Relaxed structures: Ge11Si

One point defect at a time was put into Ge11Si: Ge vacancy (site 5 of 11); Ge vacancy (site 6 of 11); Si-on-Ge antisite (site 8 of 11). The perfect cell has 48 atoms. Its lattice was held, and the atoms relaxed.

A neutral Ge vacancy (site 5 of 11) in Ge11Si (P3m1), 48-atom cell, spin-polarized, relaxed in PBE:
{"group": "P3m1", "cell": {"a": 8.08, "c": 19.976}, "sites": [["Ge", "1a", 0, 0, 0.0211], ["Ge", "1a", 0, 0, 0.1463], ["Ge", "1a", 0, 0, 0.4753], ["Ge", "1a", 0, 0, 0.6849], ["Ge", "1a", 0, 0, 0.8104], ["Ge", "1b", "1/3", "2/3", 0.1919], ["Ge", "1b", "1/3", "2/3", 0.3176], ["Ge", "1b", "1/3", "2/3", 0.6411], ["Ge", "1b", "1/3", "2/3", 0.8526], ["Ge", "1b", "1/3", "2/3", 0.9796], ["Ge", "3d", 0.0002, 0.5001, 0.0235], ["Ge", "3d", 0.0014, 0.5007, 0.4784], ["Ge", "3d", 0.2898, 0.1449, 0.3211], ["Ge", "3d", 0.3297, 0.1649, 0.1938], ["Ge", "3d", 0.3308, 0.1654, 0.64], ["Ge", "3d", 0.3341, 0.167, 0.8533], ["Ge", "3d", 0.3347, 0.1674, 0.9793], ["Ge", "3d", 0.5003, 0.0006, 0.6832], ["Ge", "3d", 0.5003, 0.0007, 0.8095], ["Ge", "3d", 0.5005, 0.001, 0.1502], ["Ge", "3d", 0.5039, 0.0078, 0.3526], ["Si", "1b", "1/3", "2/3", 0.5189], ["Si", "3d", 0.333, 0.1665, 0.5163]]}

A neutral Ge vacancy (site 6 of 11) in Ge11Si (P3m1), 48-atom cell, spin-polarized, relaxed in PBE:
{"group": "P3m1", "cell": {"a": 8.08, "c": 19.976}, "sites": [["Ge", "1a", 0, 0, 0.0208], ["Ge", "1a", 0, 0, 0.1461], ["Ge", "1a", 0, 0, 0.3851], ["Ge", "1a", 0, 0, 0.6827], ["Ge", "1a", 0, 0, 0.8088], ["Ge", "1b", "1/3", "2/3", 0.1896], ["Ge", "1b", "1/3", "2/3", 0.3144], ["Ge", "1b", "1/3", "2/3", 0.6415], ["Ge", "1b", "1/3", "2/3", 0.853], ["Ge", "1b", "1/3", "2/3", 0.9795], ["Ge", "3d", 0.0006, 0.5003, 0.8091], ["Ge", "3d", 0.0013, 0.5007, 0.4795], ["Ge", "3d", 0.3177, 0.1588, 0.3193], ["Ge", "3d", 0.3295, 0.1648, 0.1925], ["Ge", "3d", 0.3337, 0.1669, 0.8521], ["Ge", "3d", 0.3338, 0.1669, 0.6377], ["Ge", "3d", 0.3341, 0.167, 0.9781], ["Ge", "3d", 0.5003, 0.0006, 0.6829], ["Ge", "3d", 0.5005, 0.001, 0.0225], ["Ge", "3d", 0.5009, 0.0017, 0.1486], ["Ge", "3d", 0.5011, 0.0023, 0.3547], ["Si", "1b", "1/3", "2/3", 0.5194], ["Si", "3d", 0.3307, 0.1653, 0.5153]]}

A neutral Si-on-Ge antisite (site 8 of 11) in Ge11Si (P3m1), 48-atom cell, relaxed in PBE:
{"group": "P3m1", "cell": {"a": 8.08, "c": 19.976}, "sites": [["Ge", "1a", 0, 0, 0.0211], ["Ge", "1a", 0, 0, 0.1464], ["Ge", "1a", 0, 0, 0.3562], ["Ge", "1a", 0, 0, 0.4816], ["Ge", "1a", 0, 0, 0.8081], ["Ge", "1b", "1/3", "2/3", 0.1887], ["Ge", "1b", "1/3", "2/3", 0.3142], ["Ge", "1b", "1/3", "2/3", 0.6432], ["Ge", "1b", "1/3", "2/3", 0.8531], ["Ge", "1b", "1/3", "2/3", 0.9782], ["Ge", "3d", 0.0001, 0.5, 0.6858], ["Ge", "3d", 0.3285, 0.1642, 0.6438], ["Ge", "3d", 0.3322, 0.1661, 0.8526], ["Ge", "3d", 0.3326, 0.1663, 0.9779], ["Ge", "3d", 0.3336, 0.1668, 0.314], ["Ge", "3d", 0.3336, 0.1668, 0.1887], ["Ge", "3d", 0.5, 0, 0.8108], ["Ge", "3d", 0.5, 0, 0.146], ["Ge", "3d", 0.5001, 0.0002, 0.3568], ["Ge", "3d", 0.5001, 0.0002, 0.0206], ["Ge", "3d", 0.5001, 0.0002, 0.4824], ["Si", "1a", 0, 0, 0.6854], ["Si", "1b", "1/3", "2/3", 0.5211], ["Si", "3d", 0.3324, 0.1662, 0.5215]]}
